Relaxed structures: TiSi

The outermost plane of Si on both faces of a (100) film of TiSi was replaced by C, Al or V. The film has 12 atoms in its cell. They relaxed, at the in-plane lattice that an earlier step gave it.

A (100) film of TiSi, about 10 Å thick, with V for the outermost Si, relaxed in PBEsol (VASP) (doubtful):
12
Lattice="3.62 0 0 0 4.9632 0 0 0 21.069" pbc="T T F"
Ti 0.905 2.174 6.47
V 0.905 4.215 6.603
Si 2.715 0.686 7.552
Ti 2.715 3.174 8.429
Ti 0.905 0.622 9.398
Si 0.905 3.201 10.259
Si 2.715 1.762 10.809
Ti 2.715 4.341 11.671
Ti 0.905 1.789 12.64
Si 0.905 4.277 13.517
V 2.715 0.748 14.466
Ti 2.715 2.79 14.599
